Relaxed structures: SrF2

Biaxial strain was applied to SrF2 in the (110) plane. Positive strain is tensile. The atoms and the rest of the lattice relaxed, so that the only stress is the imposed one.

SrF2 (Fm-3m), -1.6% biaxial strain in the (110) plane, relaxed in PBEsol (VASP):
{"group": "Immm", "cell": {"a": 4.013, "b": 4.135, "c": 5.675}, "sites": [["F", "4j", 0, 0.5, 0.247], ["Sr", "2a", 0, 0, 0]]}

SrF2 (Fm-3m), -0.8% biaxial strain in the (110) plane, relaxed in PBEsol (VASP):
{"group": "Immm", "cell": {"a": 4.046, "b": 4.107, "c": 5.721}, "sites": [["F", "4j", 0, 0.5, 0.2485], ["Sr", "2a", 0, 0, 0]]}

SrF2 (Fm-3m), +0.8% biaxial strain in the (110) plane, relaxed in PBEsol (VASP):
{"group": "Immm", "cell": {"a": 4.05, "b": 4.111, "c": 5.814}, "sites": [["F", "4j", 0, 0.5, 0.2486], ["Sr", "2a", 0, 0, 0]]}

SrF2 (Fm-3m), +1.6% biaxial strain in the (110) plane, relaxed in PBEsol (VASP):
{"group": "Immm", "cell": {"a": 4.023, "b": 4.143, "c": 5.86}, "sites": [["F", "4j", 0, 0.5, 0.2474], ["Sr", "2a", 0, 0, 0]]}

SrF2 (Fm-3m), +1.6% biaxial strain in the (110) plane, other dimensions held, relaxed in PBEsol (VASP):
{"group": "Immm", "cell": {"a": 4.078, "b": 4.143, "c": 5.86}, "sites": [["F", "4j", 0, 0.5, 0.2487], ["Sr", "2a", 0, 0, 0]]}
